Relaxed structures: MnSi

Films of MnSi with (001) faces were cut to different thicknesses. Each has the bulk's composition, and bare surfaces. The in-plane lattice was held at the bulk's, and all atoms relaxed.

The (001) surface of MnSi (P213), 4.5 Å film, spin-polarized, relaxed in PBE (VASP):
8
Lattice="4.5167 0 0 0 4.5167 0 0 0 16.2837" pbc="T T F"
Mn 3.877 2.758 6.622
Si 2.92 0.494 6.674
Si 1.587 2.924 7.282
Mn 0.649 0.626 7.477
Mn 2.907 1.632 8.807
Si 3.845 3.851 9.002
Si 0.662 1.765 9.61
Mn 1.619 4.017 9.662

The (001) surface of MnSi (P213), 6.8 Å film, spin-polarized, relaxed in PBE (VASP):
12
Lattice="4.5167 0 0 0 4.5167 0 0 0 18.5422" pbc="T T F"
Si 2.925 0.549 6.633
Mn 3.898 2.798 6.604
Si 1.587 2.999 7.356
Mn 0.661 0.672 7.478
Mn 2.881 1.688 8.78
Si 3.831 3.902 8.9
Si 0.686 1.643 9.642
Mn 1.636 3.946 9.762
Mn 3.856 2.93 11.064
Si 2.93 0.741 11.186
Mn 0.618 0.539 11.938
Si 1.592 2.807 11.909

The (001) surface of MnSi (P213), 9.0 Å film, spin-polarized, relaxed in PBE (VASP):
16
Lattice="4.5167 0 0 0 4.5167 0 0 0 20.8007" pbc="T T F"
Si 2.929 0.509 6.629
Mn 3.884 2.761 6.587
Si 1.57 2.97 7.367
Mn 0.662 0.648 7.504
Mn 2.87 1.656 8.765
Si 3.829 3.845 8.886
Si 0.691 1.575 9.692
Mn 1.632 3.898 9.758
Mn 3.891 2.877 11.043
Si 2.949 0.684 11.109
Si 1.57 2.93 11.914
Mn 0.612 0.603 12.036
Mn 2.92 1.61 13.297
Si 3.828 3.805 13.434
Si 0.67 1.75 14.172
Mn 1.626 4.014 14.214
